Relaxed structures: Ru5Ni3

Films of Ru5Ni3 with (11-20) faces were cut to different thicknesses. Each has the bulk's composition, and bare surfaces. The in-plane lattice was held at the bulk's, and all atoms relaxed.

Ru5Ni3 (P-6m2), relaxed in PBEsol:
{"group": "P-6m2", "cell": {"a": 2.646, "c": 16.364}, "sites": [["Ni", "1c", "1/3", "2/3", 0], ["Ni", "2g", 0, 0, 0.3775], ["Ru", "1d", "1/3", "2/3", 0.5], ["Ru", "2g", 0, 0, 0.125], ["Ru", "2h", "1/3", "2/3", 0.2515]]}

The (11-20) surface of Ru5Ni3 (P-6m2), 4.0 Å film, relaxed in r2SCAN:
24
Lattice="16.39 0 0 0 4.6063 0 0 0 15.6464" pbc="T T F"
Ru 8.195 0.832 6.636
Ru 4.124 0.86 6.601
Ru 12.266 0.86 6.601
Ru 2.027 2.24 6.596
Ru 14.363 2.24 6.596
Ni 0 0.933 6.677
Ni 6.184 2.16 6.68
Ni 10.206 2.16 6.68
Ru 4.094 3.141 7.823
Ru 12.296 3.141 7.823
Ni 0 3.247 7.823
Ru 8.195 3.172 7.823
Ni 6.144 4.451 7.823
Ni 10.246 4.451 7.823
Ru 2.061 4.552 7.823
Ru 14.329 4.552 7.823
Ru 8.195 0.832 9.01
Ni 0 0.933 8.97
Ru 4.124 0.86 9.045
Ru 12.266 0.86 9.045
Ni 6.184 2.16 8.966
Ni 10.206 2.16 8.966
Ru 2.027 2.24 9.051
Ru 14.363 2.24 9.051

The (11-20) surface of Ru5Ni3 (P-6m2), 4.0 Å film, relaxed in PBEsol:
24
Lattice="16.3633 0 0 0 4.5838 0 0 0 15.6464" pbc="T T F"
Ru 8.182 0.821 6.647
Ru 4.118 0.85 6.609
Ru 12.245 0.85 6.609
Ru 2.025 2.238 6.603
Ru 14.339 2.238 6.603
Ni 0 0.922 6.678
Ni 6.169 2.154 6.68
Ni 10.195 2.154 6.68
Ru 4.084 3.124 7.823
Ru 8.182 3.141 7.823
Ru 12.279 3.124 7.823
Ni 0 3.228 7.823
Ni 6.136 4.427 7.823
Ni 10.228 4.427 7.823
Ru 2.057 4.538 7.823
Ru 14.306 4.538 7.823
Ru 8.182 0.821 9
Ni 0 0.922 8.968
Ru 4.118 0.85 9.037
Ru 12.245 0.85 9.037
Ru 2.025 2.238 9.043
Ni 6.169 2.154 8.967
Ni 10.195 2.154 8.967
Ru 14.339 2.238 9.043

The (11-20) surface of Ru5Ni3 (P-6m2), 5.3 Å film, relaxed in r2SCAN:
32
Lattice="16.39 0 0 0 4.6063 0 0 0 16.9696" pbc="T T F"
Ru 4.085 0.811 6.565
Ru 12.305 0.811 6.565
Ru 2.076 2.292 6.585
Ru 14.314 2.292 6.585
Ru 8.195 0.754 6.69
Ni 0 0.987 6.783
Ni 6.177 2.166 6.758
Ni 10.213 2.166 6.758
Ru 4.114 3.099 7.822
Ru 8.195 3.136 7.79
Ru 12.276 3.099 7.822
Ni 0 3.24 7.801
Ni 6.133 4.482 7.803
Ni 10.257 4.482 7.803
Ru 2.053 4.588 7.802
Ru 14.337 4.588 7.802
Ru 4.114 0.796 9.148
Ru 12.276 0.796 9.148
Ru 8.195 0.833 9.179
Ni 0 0.937 9.169
Ni 6.133 2.179 9.167
Ni 10.257 2.179 9.167
Ru 2.053 2.284 9.167
Ru 14.337 2.284 9.167
Ni 0 3.29 10.187
Ni 6.177 4.469 10.211
Ni 10.213 4.469 10.211
Ru 8.195 3.057 10.28
Ru 4.085 3.114 10.404
Ru 12.305 3.114 10.404
Ru 2.076 4.595 10.384
Ru 14.314 4.595 10.384

The (11-20) surface of Ru5Ni3 (P-6m2), 5.3 Å film, relaxed in PBEsol:
32
Lattice="16.3633 0 0 0 4.5838 0 0 0 16.9696" pbc="T T F"
Ru 4.078 0.801 6.576
Ru 12.285 0.801 6.576
Ru 2.07 2.284 6.59
Ru 14.294 2.284 6.59
Ru 8.182 0.755 6.692
Ni 0 0.959 6.776
Ni 6.161 2.168 6.756
Ni 10.203 2.168 6.756
Ru 4.104 3.084 7.822
Ru 8.182 3.11 7.796
Ru 12.259 3.084 7.822
Ni 0 3.208 7.8
Ni 6.126 4.47 7.803
Ni 10.238 4.47 7.803
Ru 2.049 4.569 7.809
Ru 14.314 4.569 7.809
Ru 4.104 0.792 9.148
Ru 12.259 0.792 9.148
Ru 8.182 0.818 9.173
Ni 0 0.916 9.17
Ni 6.126 2.178 9.167
Ni 10.238 2.178 9.167
Ru 2.049 2.277 9.161
Ru 14.314 2.277 9.161
Ni 0 3.25 10.193
Ni 6.161 4.46 10.214
Ni 10.203 4.46 10.214
Ru 8.182 3.047 10.278
Ru 4.078 3.093 10.394
Ru 12.285 3.093 10.394
Ru 2.07 4.576 10.38
Ru 14.294 4.576 10.38

The (11-20) surface of Ru5Ni3 (P-6m2), 6.6 Å film, relaxed in r2SCAN:
40
Lattice="16.39 0 0 0 4.6063 0 0 0 18.2928" pbc="T T F"
Ru 4.121 0.804 6.566
Ru 12.269 0.804 6.566
Ru 2.033 2.295 6.567
Ru 14.357 2.295 6.567
Ru 8.195 0.808 6.665
Ni 0 0.923 6.773
Ni 6.162 2.187 6.763
Ni 10.228 2.187 6.763
Ru 4.09 3.093 7.778
Ru 8.195 3.106 7.775
Ru 12.3 3.093 7.778
Ru 2.069 4.604 7.78
Ru 14.321 4.604 7.78
Ni 0 3.223 7.862
Ni 6.151 4.487 7.857
Ni 10.239 4.487 7.857
Ru 8.195 0.699 9.146
Ni 0 0.849 9.146
Ru 4.125 0.771 9.146
Ru 12.265 0.771 9.146
Ru 2.04 2.327 9.146
Ni 6.167 2.26 9.146
Ni 10.223 2.26 9.146
Ru 14.35 2.327 9.146
Ni 0 3.223 10.431
Ni 6.151 4.487 10.436
Ni 10.239 4.487 10.436
Ru 4.09 3.093 10.515
Ru 8.195 3.106 10.518
Ru 12.3 3.093 10.515
Ru 2.069 4.604 10.513
Ru 14.321 4.604 10.513
Ni 0 0.923 11.519
Ni 6.162 2.187 11.53
Ni 10.228 2.187 11.53
Ru 8.195 0.808 11.628
Ru 4.121 0.804 11.726
Ru 12.269 0.804 11.726
Ru 2.033 2.295 11.726
Ru 14.357 2.295 11.726

The (11-20) surface of Ru5Ni3 (P-6m2), 6.6 Å film, relaxed in PBEsol:
40
Lattice="16.3633 0 0 0 4.5838 0 0 0 18.2928" pbc="T T F"
Ru 4.115 0.795 6.58
Ru 12.249 0.795 6.58
Ru 2.031 2.285 6.58
Ru 14.332 2.285 6.58
Ru 8.182 0.801 6.676
Ni 0 0.907 6.77
Ni 6.149 2.19 6.758
Ni 10.214 2.19 6.758
Ru 4.085 3.075 7.788
Ru 8.182 3.086 7.787
Ru 12.278 3.075 7.788
Ru 2.065 4.583 7.79
Ru 14.299 4.583 7.79
Ni 0 3.198 7.864
Ni 6.141 4.472 7.861
Ni 10.222 4.472 7.861
Ru 8.182 0.703 9.146
Ni 0 0.837 9.146
Ru 4.115 0.767 9.146
Ru 12.249 0.767 9.146
Ru 2.038 2.313 9.146
Ni 6.155 2.253 9.146
Ni 10.208 2.253 9.146
Ru 14.326 2.313 9.146
Ni 0 3.198 10.429
Ni 6.141 4.472 10.432
Ni 10.222 4.472 10.432
Ru 4.085 3.075 10.505
Ru 8.182 3.086 10.506
Ru 12.278 3.075 10.505
Ru 2.065 4.583 10.503
Ru 14.299 4.583 10.503
Ni 0 0.907 11.523
Ni 6.149 2.19 11.535
Ni 10.214 2.19 11.535
Ru 8.182 0.801 11.617
Ru 4.115 0.795 11.713
Ru 12.249 0.795 11.713
Ru 2.031 2.285 11.713
Ru 14.332 2.285 11.713
